Relaxed structures from a DFT study of Ca on Y's site in Y2O3 (Ia-3)

They can include metastable forms and reference structures, such as a clean host or a free molecule. Learned potentials proposed many of the starting structures, and made any amorphous part.

A periodic cell (CaO96Y63, charge +1), relaxed in r2SCAN:
160
Lattice="-10.6087 -10.6087 0 -10.6087 0 -10.6087 0 -10.6087 -10.6087" pbc="T T T"
O -12.172 -11.981 -20.113
O -14.872 -14.415 -19.827
O -17.287 -16.946 -19.71
Y -13.606 -15.918 -18.565
Y -12.955 -10.581 -18.568
Y -15.926 -13.26 -18.209
Y -10.646 -7.945 -18.233
O -9.245 -9.646 -17.525
O -17.306 -14.857 -17.383
O -14.553 -11.646 -17.397
O -16.967 -19.754 -17.341
O -14.868 -17.416 -17.299
O -11.626 -12.109 -17.324
O -19.733 -17.314 -16.955
O -14.419 -14.538 -16.959
O -12.095 -9.233 -16.926
Y -13.253 -18.218 -15.906
Y -15.909 -15.921 -15.927
Y -10.614 -15.891 -15.935
Y -18.568 -13.598 -15.867
Y -13.245 -12.912 -15.938
Y -15.91 -10.607 -15.903
Y -10.609 -10.628 -15.935
Y -7.964 -8.322 -15.936
Y -10.601 -5.333 -15.912
O -14.436 -19.844 -14.897
O -17.413 -17.322 -14.911
O -12.097 -14.519 -14.882
O -9.109 -11.987 -14.875
O -14.426 -9.228 -14.859
O -11.642 -17.38 -14.556
O -9.564 -9.113 -14.571
O -16.959 -14.446 -14.544
O -14.853 -12.106 -14.547
O -6.694 -9.582 -14.456
O -11.657 -6.796 -14.522
O -14.537 -16.958 -14.42
O -19.854 -14.891 -14.395
O -9.23 -14.867 -14.44
O -11.979 -11.647 -14.44
Y -15.922 -18.586 -13.634
Y -10.604 -13.259 -13.609
Y -18.212 -15.973 -13.291
Y -12.902 -15.899 -13.273
Y -13.586 -10.608 -13.272
Y -8.302 -10.617 -13.266
Y -3.025 -10.59 -13.262
Y -12.927 -5.328 -13.232
Y -15.858 -13.295 -12.963
Y -10.609 -18.522 -12.932
Y -5.313 -13.257 -12.914
Y -10.603 -7.971 -12.924
O -12.077 -20.04 -12.216
O -9.232 -16.909 -12.09
O -14.506 -14.876 -12.104
O -17.281 -11.744 -12.073
O -6.695 -11.655 -12.102
O -11.982 -9.567 -12.098
O -9.228 -6.356 -12.101
O -11.646 -14.398 -11.983
O -9.568 -12.101 -11.986
O -14.857 -9.117 -11.98
O -4.321 -9.126 -11.999
O -6.352 -6.842 -12.007
O -11.63 -3.798 -11.954
O -17.323 -14.639 -11.719
O -14.405 -11.992 -11.667
O -3.823 -11.98 -11.656
O -9.118 -9.237 -11.665
O -12.115 -17.248 -11.649
O -6.8 -14.528 -11.648
O -12.088 -6.685 -11.641
O -20.091 -12.1 -11.177
Ca -10.825 -20.971 -10.617
Y -7.97 -18.198 -10.615
Y -15.863 -15.987 -10.639
Y -10.617 -15.902 -10.599
Y -5.31 -15.899 -10.605
Y -13.255 -13.606 -10.599
Y -7.966 -12.918 -10.6
Y -15.865 -10.603 -10.622
Y -10.605 -10.617 -10.603
Y -5.327 -10.609 -10.601
Y -13.24 -8.307 -10.597
Y -2.713 -8.257 -10.64
Y -7.955 -7.63 -10.606
Y -10.588 -5.335 -10.596
Y -13.282 -2.965 -10.593
Y -18.257 -13.139 -10.523
O -9.266 -1.132 -9.684
O -17.378 -9.225 -9.598
O -14.413 -6.681 -9.575
O -9.12 -14.528 -9.538
O -12.104 -11.988 -9.54
O -6.826 -9.237 -9.542
O -3.819 -6.685 -9.542
O -9.066 -3.962 -9.541
O -9.568 -17.4 -9.221
O -14.904 -14.431 -9.238
O -16.905 -12.086 -9.179
O -6.363 -12.109 -9.212
O -11.643 -9.122 -9.21
O -1.201 -8.978 -9.178
O -9.561 -6.819 -9.217
O -11.998 -14.863 -9.096
O -9.239 -11.65 -9.105
O -14.518 -9.574 -9.109
O -3.978 -9.563 -9.121
O -6.677 -6.348 -9.131
O -11.976 -4.264 -9.114
Y -10.661 -2.675 -8.38
Y -10.608 -13.259 -8.278
Y -5.321 -7.965 -8.282
Y -15.892 -7.939 -8.325
Y -18.14 -10.55 -7.975
Y -8.302 -15.908 -7.945
Y -12.893 -10.608 -7.93
Y -7.624 -10.615 -7.939
Y -8.288 -5.333 -7.935
Y -2.999 -5.314 -7.946
Y -10.599 -7.975 -7.588
Y -5.269 -2.672 -7.573
O -14.515 -11.66 -6.783
O -9.23 -9.593 -6.75
O -11.987 -6.358 -6.811
O -1.385 -6.337 -6.778
O -6.672 -4.266 -6.793
O -6.354 -9.117 -6.656
O -4.266 -6.802 -6.669
O -9.569 -3.789 -6.719
O -9.565 -14.413 -6.643
O -11.626 -12.099 -6.636
O -6.807 -1.372 -6.377
O -6.828 -11.981 -6.302
O -12.077 -9.245 -6.298
O -9.114 -6.69 -6.33
O -3.79 -3.933 -6.327
Y -13.259 -12.913 -5.293
Y -7.956 -8.297 -5.284
Y -2.653 -7.617 -5.294
Y -5.305 -5.309 -5.289
Y -7.964 -2.995 -5.313
Y -5.303 -0.018 -5.304
Y -10.596 -10.607 -5.236
O -6.789 -6.684 -4.249
O -1.474 -3.926 -4.23
O -9.114 -12.011 -3.994
O -9.54 -9.117 -3.907
O -6.35 -3.803 -3.93
O -4.271 -1.5 -3.937
O -11.987 -11.687 -3.759
O -6.673 -9.565 -3.759
O -3.919 -6.341 -3.796
Y -10.685 -13.351 -3.009
Y -5.292 -7.938 -2.978
Y -7.616 -5.291 -2.651
Y -8.224 -10.522 -2.567
O -3.922 -4.254 -1.487
O -6.345 -6.785 -1.373
O -9.109 -9.165 -1.082

A periodic cell (CaO48Y31, charge +1), relaxed in HSE06:
80
Lattice="0 0 -10.6087 0 10.6087 0 10.6087 0 0" pbc="T T T"
Y 7.942 7.641 -10.6
Y 2.939 8.101 -10.521
O 1.319 9.476 -9.673
O 3.81 1.383 -9.574
O 6.79 3.932 -9.564
O 1.534 6.658 -9.52
O 9.031 9.227 -9.478
O 9.415 1.619 -9.171
O 1.045 3.801 -9.231
O 6.317 6.795 -9.235
O 4.29 9.133 -9.165
O 6.644 1.045 -9.133
O 3.933 4.272 -9.135
O 9.231 6.354 -9.117
Y 10.55 7.93 -8.369
Y 5.308 2.669 -8.324
Y 8.281 0.027 -7.95
Y 3.078 0.058 -7.951
Y 7.604 5.299 -7.959
Y 2.31 5.284 -7.943
Y 10.581 2.649 -7.617
Y 5.323 7.942 -7.57
O 1.37 0.946 -6.88
O 9.222 4.261 -6.804
O 3.917 6.359 -6.779
O 6.681 9.567 -6.78
O 4.245 1.465 -6.716
O 6.346 3.81 -6.695
O 1.036 6.819 -6.693
O 9.607 9.115 -6.687
O 1.482 3.896 -6.351
O 9.153 1.366 -6.288
O 6.81 6.682 -6.347
O 3.778 9.243 -6.334
Y 2.643 2.297 -5.321
Y 7.961 2.998 -5.308
Y 0.004 5.292 -5.34
Y 5.307 5.297 -5.314
Y 2.64 7.613 -5.283
Y 7.965 8.322 -5.331
Y 0.009 10.594 -5.28
Y 5.311 10.596 -5.299
O 6.774 1.38 -4.282
O 3.815 3.899 -4.299
O 9.138 6.699 -4.267
O 1.07 1.494 -3.964
O 6.352 9.114 -3.953
O 1.493 9.204 -4.014
O 9.563 3.838 -3.949
O 4.253 6.781 -3.946
O 3.92 1.037 -3.812
O 6.689 4.263 -3.816
O 1.365 6.33 -3.83
O 9.232 9.537 -3.804
Y 10.53 7.864 -3.056
Y 5.307 2.656 -3.021
Y 7.601 0.021 -2.669
Y 3.007 5.264 -2.69
Y 8.305 5.297 -2.656
Y 2.382 0.085 -2.604
Y 5.345 7.934 -2.354
Y 0.007 2.685 -2.341
O 9.147 1.179 -1.604
O 1.384 4.304 -1.492
O 6.715 6.353 -1.501
O 3.915 9.479 -1.478
O 6.3 1.483 -1.397
O 4.263 3.794 -1.405
O 9.594 6.837 -1.373
O 1.503 1.444 -1.129
O 3.889 6.601 -1.11
O 6.791 9.236 -1.069
O 9.117 3.972 -1.047
O 1.115 9.13 -0.516
Y 5.32 0.015 -0.018
Ca 10.4 0.244 -0.008
Y 7.915 2.349 -0.029
Y 2.643 3.006 -0.022
Y 0.018 5.294 -0.001
Y 5.345 5.258 -0.033

A periodic cell (CaO48Y31, charge -1), relaxed in HSE06:
80
Lattice="0 0 -10.6087 0 10.6087 0 10.6087 0 0" pbc="T T T"
Y 7.963 7.618 -10.597
Y 2.636 8.308 -10.608
O 3.808 1.379 -9.564
O 6.788 3.924 -9.567
O 1.49 6.668 -9.57
O 9.063 9.19 -9.503
O 9.502 1.541 -9.193
O 1.045 3.808 -9.233
O 6.345 6.789 -9.228
O 4.282 9.117 -9.229
O 6.666 1.04 -9.119
O 3.926 4.262 -9.119
O 9.224 6.325 -9.123
O 1.417 9.502 -9.069
Y 5.299 2.647 -8.31
Y 10.601 7.972 -8.313
Y 8.307 0.004 -7.975
Y 2.299 5.301 -7.965
Y 7.608 5.298 -7.963
Y 2.991 10.595 -7.967
Y 10.595 2.644 -7.619
Y 5.311 7.96 -7.612
O 1.379 1.046 -6.803
O 9.224 4.261 -6.793
O 3.925 6.346 -6.802
O 6.683 9.565 -6.792
O 4.261 1.493 -6.683
O 6.346 3.81 -6.684
O 1.042 6.79 -6.688
O 9.568 9.117 -6.67
O 9.118 1.382 -6.329
O 1.492 3.927 -6.349
O 6.797 6.681 -6.349
O 3.818 9.225 -6.35
Y 5.304 0 -5.306
Y 10.608 0.001 -5.307
Y 2.645 2.301 -5.31
Y 7.959 2.998 -5.301
Y -0.001 5.305 -5.307
Y 5.302 5.304 -5.307
Y 2.647 7.609 -5.314
Y 7.961 8.307 -5.305
O 6.789 1.384 -4.264
O 3.809 3.927 -4.265
O 9.113 6.68 -4.265
O 1.488 9.227 -4.287
O 1.039 1.491 -3.943
O 9.564 3.818 -3.927
O 4.26 6.798 -3.929
O 6.346 9.114 -3.93
O 3.923 1.044 -3.821
O 6.681 4.262 -3.813
O 1.383 6.347 -3.822
O 9.227 9.562 -3.81
Y 5.296 2.647 -3.002
Y 0.013 7.964 -2.994
Y 2.998 5.31 -2.651
Y 7.616 0.014 -2.647
Y 8.307 5.307 -2.648
Y 2.298 10.602 -2.639
Y 0.004 2.636 -2.301
Y 5.307 7.961 -2.303
O 9.188 1.108 -1.545
O 1.382 4.283 -1.491
O 6.68 6.346 -1.497
O 3.94 9.568 -1.494
O 6.323 1.49 -1.383
O 4.26 3.818 -1.386
O 9.56 6.802 -1.382
O 1.106 9.065 -1.422
O 1.541 1.417 -1.107
O 6.799 9.23 -1.051
O 9.116 3.941 -1.042
O 3.818 6.684 -1.046
Ca 0 0.003 0
Y 7.971 2.3 -0.007
Y 2.644 2.99 -0.015
Y 5.304 5.304 -0.004
Y 10.608 5.304 -0.003
Y 5.303 10.607 -0.002

A periodic cell (CaO48Y31, net moment 1 μB), relaxed in HSE06:
80
Lattice="0 0 -10.6087 0 10.6087 0 10.6087 0 0" pbc="T T T"
Y 5.305 0.017 -10.605
Ca 10.584 0.083 -10.561
Y 0.001 5.304 -10.606
Y 7.955 7.633 -10.594
Y 2.738 8.256 -10.516
O 3.803 1.38 -9.563
O 6.79 3.924 -9.566
O 1.499 6.665 -9.563
O 9.075 9.208 -9.515
O 9.489 1.558 -9.186
O 1.044 3.812 -9.232
O 6.343 6.793 -9.227
O 4.304 9.123 -9.209
O 6.663 1.04 -9.125
O 3.927 4.265 -9.12
O 9.226 6.34 -9.127
O 1.429 9.5 -9.127
Y 5.301 2.653 -8.309
Y 10.604 7.977 -8.318
Y 8.306 0.009 -7.973
Y 2.305 5.3 -7.959
Y 7.611 5.3 -7.966
Y 2.988 10.604 -7.963
Y 10.593 2.646 -7.621
Y 5.316 7.953 -7.597
O 1.375 1.033 -6.801
O 9.222 4.254 -6.8
O 3.921 6.353 -6.789
O 6.682 9.568 -6.791
O 4.256 1.492 -6.689
O 6.344 3.814 -6.684
O 1.042 6.798 -6.684
O 9.578 9.124 -6.669
O 1.489 3.924 -6.36
O 6.794 6.683 -6.35
O 9.125 1.377 -6.317
O 3.801 9.232 -6.335
Y 5.313 0.005 -5.317
Y 10.597 0.014 -5.3
Y 2.651 2.322 -5.331
Y 7.956 2.999 -5.304
Y 5.304 5.304 -5.308
Y 10.605 5.286 -5.329
Y 2.654 7.601 -5.305
Y 7.945 8.315 -5.318
O 6.785 1.386 -4.263
O 3.813 3.928 -4.266
O 9.098 6.668 -4.284
O 1.499 9.225 -4.15
O 1.054 1.508 -3.954
O 9.56 3.819 -3.931
O 4.253 6.793 -3.925
O 6.335 9.12 -3.932
O 3.931 1.061 -3.824
O 6.684 4.266 -3.812
O 1.371 6.33 -3.841
O 9.22 9.551 -3.821
Y 10.551 7.891 -3.082
Y 5.31 2.667 -3
Y 2.361 0.104 -2.674
Y 8.294 5.298 -2.653
Y 7.612 0.014 -2.646
Y 2.994 5.303 -2.65
Y 10.605 2.65 -2.308
Y 5.305 7.953 -2.309
O 9.191 1.11 -1.546
O 1.378 4.281 -1.488
O 6.69 6.355 -1.497
O 3.868 9.547 -1.477
O 6.318 1.489 -1.386
O 4.259 3.819 -1.388
O 9.582 6.838 -1.386
O 1.097 8.97 -1.402
O 1.54 1.407 -1.113
O 6.769 9.235 -1.052
O 9.114 3.954 -1.046
O 3.835 6.674 -1.04
Y 7.962 2.308 -0.011
Y 2.645 2.998 -0.011
Y 5.317 5.295 -0.004

A periodic cell (CaO48Y31, charge +2, net moment 1 μB), relaxed in HSE06:
80
Lattice="0 0 -10.6087 0 10.6087 0 10.6087 0 0" pbc="T T T"
Ca 10.278 0.187 -10.578
Y 2.716 3.087 -10.558
Y 7.94 7.643 -10.605
Y 2.939 8.108 -10.514
O 3.779 1.389 -9.598
O 6.783 3.941 -9.563
O 1.338 9.542 -9.61
O 1.52 6.674 -9.54
O 9.017 9.233 -9.474
O 9.399 1.63 -9.17
O 1.055 3.821 -9.226
O 6.328 6.805 -9.238
O 4.289 9.141 -9.17
O 6.631 1.055 -9.129
O 3.942 4.293 -9.122
O 9.235 6.347 -9.134
Y 10.542 7.933 -8.365
Y 5.314 2.676 -8.306
Y 7.607 5.304 -7.961
Y 8.268 0.035 -7.933
Y 3.063 0.062 -7.947
Y 2.301 5.308 -7.935
Y 10.579 2.656 -7.616
Y 5.322 7.945 -7.577
O 1.369 0.965 -6.846
O 9.218 4.261 -6.805
O 3.913 6.363 -6.782
O 6.681 9.566 -6.784
O 4.237 1.478 -6.722
O 6.342 3.815 -6.697
O 1.026 6.823 -6.699
O 9.609 9.126 -6.684
O 6.804 6.683 -6.351
O 9.149 1.372 -6.285
O 1.479 3.906 -6.348
O 3.774 9.246 -6.337
Y 10.605 5.299 -5.355
Y 2.647 2.311 -5.324
Y 7.94 3 -5.323
Y 5.302 5.302 -5.318
Y 2.649 7.602 -5.294
Y 7.957 8.319 -5.334
Y 5.321 10.601 -5.322
Y 10.603 10.599 -5.286
O 6.772 1.386 -4.285
O 3.819 3.897 -4.289
O 9.123 6.69 -4.278
O 9.542 3.839 -3.955
O 6.345 9.117 -3.958
O 1.5 9.189 -4.037
O 1.09 1.483 -3.891
O 4.242 6.768 -3.94
O 3.933 1.031 -3.838
O 6.683 4.267 -3.82
O 1.357 6.311 -3.823
O 9.232 9.538 -3.806
Y 10.514 7.848 -3.084
Y 5.316 2.662 -3.018
Y 2.45 0.015 -2.709
Y 7.59 0.017 -2.678
Y 3.005 5.255 -2.694
Y 8.277 5.32 -2.665
Y 10.505 2.707 -2.402
Y 5.341 7.931 -2.361
O 9.15 1.176 -1.6
O 1.38 4.153 -1.503
O 6.714 6.367 -1.501
O 3.914 9.476 -1.492
O 6.301 1.482 -1.396
O 4.276 3.812 -1.394
O 9.614 6.843 -1.378
O 1.578 1.405 -1.092
O 9.098 3.983 -1.071
O 3.873 6.604 -1.104
O 6.79 9.24 -1.071
O 1.174 9.264 -0.444
Y 5.327 0.012 -0.018
Y 7.894 2.368 -0.026
Y 0.001 5.287 -0.001
Y 5.361 5.285 -0.032

A periodic cell (CaO48Y31, charge +1), relaxed in DD-RSH-CAM:
80
Lattice="0 0 -10.6087 0 10.6087 0 10.6087 0 0" pbc="T T T"
Y 7.941 7.638 -10.601
Y 2.939 8.099 -10.514
O 1.309 9.458 -9.65
O 3.819 1.388 -9.574
O 6.783 3.926 -9.564
O 1.529 6.656 -9.514
O 9.025 9.219 -9.472
O 9.412 1.616 -9.166
O 1.046 3.806 -9.23
O 6.321 6.787 -9.235
O 4.284 9.138 -9.16
O 6.648 1.051 -9.14
O 3.932 4.269 -9.144
O 9.226 6.352 -9.127
Y 10.54 7.924 -8.368
Y 5.307 2.671 -8.326
Y 8.282 0.023 -7.953
Y 7.6 5.298 -7.962
Y 3.088 0.071 -7.943
Y 2.311 5.283 -7.945
Y 10.581 2.648 -7.616
Y 5.327 7.944 -7.57
O 1.379 0.953 -6.868
O 9.218 4.256 -6.802
O 3.913 6.366 -6.775
O 6.686 9.566 -6.771
O 4.248 1.462 -6.716
O 6.352 3.815 -6.698
O 1.04 6.812 -6.699
O 9.606 9.123 -6.688
O 1.474 3.896 -6.353
O 6.803 6.686 -6.353
O 9.156 1.371 -6.294
O 3.786 9.242 -6.338
Y 2.645 2.302 -5.325
Y 7.965 3 -5.304
Y 0 5.291 -5.348
Y 5.306 5.297 -5.319
Y 2.646 7.608 -5.285
Y 7.965 8.323 -5.334
Y 0.001 10.603 -5.28
Y 5.313 10.596 -5.297
O 6.771 1.382 -4.28
O 3.819 3.901 -4.292
O 9.138 6.696 -4.271
O 1.077 1.492 -3.965
O 1.482 9.202 -4.016
O 9.562 3.844 -3.945
O 4.251 6.774 -3.943
O 6.353 9.12 -3.95
O 3.921 1.047 -3.817
O 6.691 4.264 -3.825
O 1.367 6.33 -3.844
O 9.226 9.531 -3.813
Y 10.521 7.854 -3.073
Y 5.314 2.66 -3.023
Y 7.6 0.025 -2.671
Y 3.008 5.271 -2.687
Y 8.305 5.294 -2.653
Y 2.388 0.091 -2.62
Y 5.34 7.937 -2.352
Y 0.002 2.679 -2.341
O 9.145 1.177 -1.598
O 1.386 4.299 -1.489
O 6.716 6.357 -1.499
O 3.908 9.48 -1.469
O 6.302 1.476 -1.4
O 4.257 3.798 -1.412
O 9.593 6.832 -1.385
O 1.51 1.447 -1.142
O 9.127 3.968 -1.052
O 3.896 6.606 -1.106
O 6.785 9.232 -1.074
O 1.118 9.133 -0.461
Y 5.325 0.015 -0.016
Ca 10.406 0.244 0.001
Y 7.918 2.347 -0.029
Y 2.641 3.008 -0.02
Y 0.017 5.294 -0.004
Y 5.345 5.258 -0.035

A periodic cell (CaO48Y31, charge -1), relaxed in DD-RSH-CAM:
80
Lattice="0 0 -10.6087 0 10.6087 0 10.6087 0 0" pbc="T T T"
Y 7.965 7.613 -10.597
Y 2.634 8.314 -10.604
O 3.815 1.384 -9.561
O 6.779 3.92 -9.566
O 1.48 6.669 -9.568
O 9.064 9.18 -9.494
O 9.493 1.542 -9.185
O 1.049 3.816 -9.227
O 6.349 6.781 -9.223
O 4.283 9.13 -9.225
O 6.669 1.042 -9.129
O 3.921 4.258 -9.127
O 9.222 6.326 -9.13
O 1.426 9.494 -9.068
Y 5.301 2.646 -8.315
Y 10.604 7.974 -8.316
Y 8.314 0.006 -7.977
Y 2.295 5.303 -7.965
Y 7.604 5.295 -7.965
Y 2.993 10.593 -7.967
Y 10.591 2.643 -7.617
Y 5.309 7.961 -7.608
O 1.382 1.05 -6.794
O 9.219 4.259 -6.783
O 3.923 6.348 -6.792
O 6.687 9.562 -6.783
O 4.258 1.484 -6.689
O 6.348 3.818 -6.687
O 1.044 6.779 -6.69
O 9.563 9.125 -6.672
O 1.483 3.922 -6.353
O 6.789 6.685 -6.353
O 3.827 9.22 -6.352
O 9.126 1.386 -6.327
Y 5.303 -0.001 -5.308
Y 2.646 2.295 -5.31
Y 7.96 3.005 -5.298
Y 5.304 5.304 -5.306
Y 10.607 5.303 -5.307
Y 2.646 7.605 -5.315
Y 7.96 8.312 -5.302
Y -0.001 10.607 -5.307
O 6.779 1.387 -4.262
O 3.817 3.924 -4.262
O 9.123 6.685 -4.262
O 1.48 9.222 -4.285
O 1.042 1.482 -3.942
O 9.562 3.828 -3.923
O 4.258 6.79 -3.926
O 6.347 9.125 -3.926
O 3.92 1.045 -3.831
O 6.683 4.258 -3.82
O 1.386 6.349 -3.831
O 9.224 9.559 -3.819
Y 5.294 2.647 -3.006
Y 0.013 7.965 -2.997
Y 8.31 5.307 -2.651
Y 7.614 0.013 -2.646
Y 3.002 5.313 -2.65
Y 2.293 10.604 -2.636
Y 0.004 2.634 -2.297
Y 5.307 7.962 -2.3
O 9.179 1.116 -1.546
O 1.385 4.283 -1.485
O 6.684 6.348 -1.486
O 3.938 9.565 -1.485
O 6.325 1.481 -1.39
O 4.258 3.829 -1.391
O 9.558 6.79 -1.387
O 1.117 9.064 -1.431
O 1.541 1.427 -1.118
O 6.79 9.224 -1.052
O 9.125 3.939 -1.046
O 3.828 6.689 -1.048
Ca -0.001 0 -0.002
Y 5.303 0.001 -0.004
Y 7.973 2.294 -0.009
Y 2.642 2.995 -0.018
Y 5.303 5.304 -0.001
Y 10.607 5.303 -0.002

A periodic cell (CaO48Y31, net moment 1 μB), relaxed in DD-RSH-CAM:
80
Lattice="0 0 -10.6087 0 10.6087 0 10.6087 0 0" pbc="T T T"
Y 7.955 7.627 -10.598
Ca 10.595 0.09 -10.547
Y 2.746 8.261 -10.501
O 3.809 1.383 -9.557
O 6.784 3.921 -9.565
O 1.492 6.67 -9.561
O 9.083 9.202 -9.511
O 9.489 1.549 -9.184
O 1.047 3.815 -9.233
O 6.345 6.789 -9.221
O 4.306 9.13 -9.204
O 6.666 1.043 -9.134
O 3.923 4.261 -9.128
O 9.225 6.344 -9.138
O 1.439 9.492 -9.11
Y 5.301 2.654 -8.314
Y 10.606 7.978 -8.314
Y 8.308 0.007 -7.973
Y 2.3 5.302 -7.963
Y 7.607 5.302 -7.968
Y 2.993 10.604 -7.955
Y 10.589 2.649 -7.619
Y 5.315 7.953 -7.59
O 1.378 1.041 -6.799
O 9.22 4.253 -6.794
O 3.918 6.355 -6.782
O 6.686 9.566 -6.782
O 4.255 1.49 -6.689
O 6.347 3.823 -6.689
O 1.044 6.788 -6.687
O 9.57 9.131 -6.672
O 1.483 3.921 -6.366
O 6.788 6.691 -6.354
O 9.131 1.381 -6.321
O 3.814 9.23 -6.335
Y 5.313 0.007 -5.314
Y 10.601 0.01 -5.306
Y 2.647 2.32 -5.331
Y 7.956 3.005 -5.306
Y 5.306 5.307 -5.306
Y 10.608 5.283 -5.33
Y 2.65 7.604 -5.307
Y 7.942 8.323 -5.317
O 6.779 1.392 -4.261
O 3.82 3.926 -4.268
O 9.109 6.674 -4.284
O 1.487 9.222 -4.158
O 1.057 1.5 -3.952
O 9.557 3.823 -3.928
O 4.247 6.79 -3.92
O 6.335 9.129 -3.926
O 3.922 1.062 -3.828
O 6.688 4.263 -3.817
O 1.375 6.329 -3.849
O 9.212 9.55 -3.831
Y 10.549 7.888 -3.101
Y 5.308 2.668 -3.007
Y 2.356 0.097 -2.686
Y 3.002 5.301 -2.652
Y 8.3 5.299 -2.652
Y 7.606 0.017 -2.646
Y -0.001 2.652 -2.303
Y 5.301 7.958 -2.301
O 9.19 1.115 -1.539
O 1.385 4.28 -1.482
O 6.692 6.357 -1.494
O 3.854 9.541 -1.466
O 6.322 1.487 -1.391
O 4.26 3.827 -1.392
O 9.577 6.831 -1.398
O 1.076 8.927 -1.375
O 1.542 1.407 -1.125
O 9.119 3.949 -1.051
O 6.764 9.233 -1.054
O 3.841 6.677 -1.037
Y 5.303 0.021 -0.003
Y 7.963 2.306 -0.009
Y 2.649 3.002 -0.015
Y 0 5.305 -0.003
Y 5.319 5.298 -0.003

A periodic cell (CaO48Y31, charge +2, net moment 1 μB), relaxed in DD-RSH-CAM:
80
Lattice="0 0 -10.6087 0 10.6087 0 10.6087 0 0" pbc="T T T"
Ca 10.256 0.152 -10.588
Y 2.722 3.105 -10.553
Y 7.936 7.64 -10.604
Y 2.93 8.114 -10.516
O 3.789 1.404 -9.585
O 6.782 3.939 -9.561
O 1.325 9.532 -9.642
O 1.515 6.678 -9.534
O 9.014 9.217 -9.462
O 9.405 1.614 -9.171
O 1.059 3.832 -9.22
O 6.329 6.8 -9.236
O 4.277 9.149 -9.168
O 6.636 1.059 -9.136
O 3.941 4.297 -9.127
O 9.232 6.349 -9.139
Y 10.538 7.925 -8.363
Y 5.318 2.678 -8.31
Y 7.604 5.306 -7.96
Y 8.267 0.034 -7.932
Y 3.075 0.074 -7.938
Y 2.297 5.31 -7.93
Y 10.58 2.653 -7.618
Y 5.321 7.948 -7.578
O 1.378 0.971 -6.832
O 9.214 4.255 -6.802
O 3.911 6.367 -6.776
O 6.683 9.565 -6.779
O 4.241 1.478 -6.72
O 6.346 3.822 -6.7
O 1.028 6.809 -6.7
O 9.603 9.134 -6.684
O 6.794 6.688 -6.354
O 9.154 1.378 -6.289
O 1.471 3.902 -6.346
O 3.787 9.245 -6.337
Y 10.601 5.294 -5.356
Y 2.644 2.312 -5.316
Y 7.939 3.004 -5.322
Y 5.301 5.3 -5.317
Y 2.651 7.596 -5.297
Y 7.954 8.32 -5.335
Y 5.325 10.605 -5.321
Y 10.598 10.605 -5.283
O 6.769 1.391 -4.281
O 3.821 3.896 -4.281
O 9.125 6.692 -4.277
O 6.349 9.126 -3.953
O 1.493 9.181 -4.05
O 1.099 1.477 -3.871
O 9.537 3.843 -3.948
O 4.242 6.766 -3.937
O 3.935 1.03 -3.844
O 6.684 4.267 -3.825
O 1.357 6.312 -3.835
O 9.228 9.534 -3.812
Y 10.512 7.844 -3.09
Y 5.317 2.664 -3.018
Y 7.589 0.022 -2.679
Y 3.004 5.258 -2.689
Y 8.273 5.321 -2.665
Y 2.457 10.604 -2.73
Y 10.504 2.724 -2.398
Y 5.341 7.934 -2.358
O 9.152 1.188 -1.603
O 1.384 4.162 -1.493
O 6.714 6.371 -1.497
O 3.915 9.475 -1.489
O 6.305 1.48 -1.397
O 4.277 3.821 -1.395
O 9.603 6.837 -1.388
O 1.607 1.371 -1.073
O 9.102 3.984 -1.074
O 3.879 6.611 -1.1
O 6.786 9.241 -1.072
O 1.168 9.244 -0.479
Y 5.324 0.02 -0.015
Y 7.899 2.365 -0.022
Y 0.005 5.29 -0.006
Y 5.363 5.288 -0.033
